Relaxed structures: Si2CGe

Films of Si2CGe with (100) faces were cut to different thicknesses. Each has the bulk's composition, and bare surfaces. Indices refer to the conventional cell of the ordered crystal (P-4m2). The in-plane lattice was held at the bulk's, and all atoms relaxed.

Si2CGe (P-4m2), relaxed in PBEsol (GPAW):
{"group": "P-4m2", "cell": {"a": 3.484, "c": 9.949}, "sites": [["C", "2g", 0, 0.5, 0.9046], ["Ge", "2g", 0, 0.5, 0.3492], ["Si", "1b", 0.5, 0.5, 0], ["Si", "1c", 0.5, 0.5, 0.5], ["Si", "2e", 0, 0, 0.1952]]}

The (100) surface of Si2CGe (P-4m2), 5.2 Å film, relaxed in PBEsol (GPAW):
12
Lattice="3.4844 0 0 0 9.9486 0 0 0 16.4771" pbc="T T F"
Ge 1.742 6.326 5.863
C 1.742 1.106 6.719
Si 0 1.866 6.751
Si 0 7.586 6.939
Si 1.742 0.017 8.239
Ge 0 3.815 8.239
Si 1.742 5.645 8.239
C 0 8.946 8.239
Si 0 7.586 9.538
Si 0 1.866 9.726
C 1.742 1.106 9.758
Ge 1.742 6.326 10.614

The (100) surface of Si2CGe (P-4m2), 8.7 Å film, relaxed in PBEsol (GPAW):
20
Lattice="3.4844 0 0 0 9.9486 0 0 0 19.9542" pbc="T T F"
Ge 1.742 6.631 5.735
C 1.742 0.998 6.835
Si 0 1.724 6.753
Si 0 7.541 7.104
Si 1.742 5.351 7.833
Ge 0 3.699 8.014
Si 1.742 9.909 8.347
C 0 8.924 8.39
C 1.742 1.021 9.977
Si 0 2.075 9.977
Ge 1.742 6.336 9.977
Si 0 7.924 9.977
C 0 8.924 11.565
Si 1.742 9.909 11.607
Ge 0 3.699 11.94
Si 1.742 5.351 12.121
Si 0 7.541 12.85
C 1.742 0.998 13.119
Si 0 1.724 13.201
Ge 1.742 6.631 14.219

The (100) surface of Si2CGe (P-4m2), 12.2 Å film, relaxed in PBEsol (GPAW):
28
Lattice="3.4844 0 0 0 9.9486 0 0 0 23.4313" pbc="T T F"
Ge 1.742 6.809 5.685
Si 0 1.66 6.887
C 1.742 0.93 6.953
Si 0 7.501 7.212
Si 1.742 5.487 7.753
Ge 0 3.765 7.911
C 0 8.859 8.537
Si 1.742 9.817 8.451
Si 0 1.995 9.794
C 1.742 1.012 10.01
Ge 1.742 6.373 9.957
Si 0 7.952 10.186
Si 1.742 0.117 11.716
Ge 0 3.37 11.716
Si 1.742 4.861 11.716
C 0 9.062 11.716
Si 0 7.952 13.246
C 1.742 1.012 13.421
Ge 1.742 6.373 13.474
Si 0 1.995 13.637
C 0 8.859 14.894
Si 1.742 9.817 14.98
Ge 0 3.765 15.521
Si 1.742 5.487 15.678
Si 0 7.501 16.219
C 1.742 0.93 16.478
Si 0 1.66 16.545
Ge 1.742 6.809 17.746

The (100) surface of Si2CGe (P-4m2), 15.6 Å film, relaxed in PBEsol (GPAW):
36
Lattice="3.4844 0 0 0 9.9486 0 0 0 26.9083" pbc="T T F"
Ge 1.742 6.984 5.658
Si 0 1.588 6.939
C 1.742 0.864 7.001
Si 0 7.48 7.309
Si 1.742 5.58 7.671
Ge 0 3.745 7.848
Si 1.742 9.789 8.521
C 0 8.853 8.628
Si 0 1.954 9.771
Ge 1.742 6.388 9.898
C 1.742 0.986 10.084
Si 0 7.934 10.27
Ge 0 3.422 11.61
Si 1.742 4.914 11.657
Si 1.742 0.063 11.784
C 0 9.017 11.835
C 1.742 1.02 13.454
Si 0 1.991 13.454
Ge 1.742 6.415 13.454
Si 0 7.996 13.454
Si 1.742 0.063 15.125
C 0 9.017 15.073
Ge 0 3.422 15.298
Si 1.742 4.914 15.251
Si 0 7.934 16.638
C 1.742 0.986 16.824
Ge 1.742 6.388 17.01
Si 0 1.954 17.138
C 0 8.853 18.28
Si 1.742 9.789 18.387
Ge 0 3.745 19.061
Si 1.742 5.58 19.238
Si 0 7.48 19.6
C 1.742 0.864 19.908
Si 0 1.588 19.969
Ge 1.742 6.984 21.25
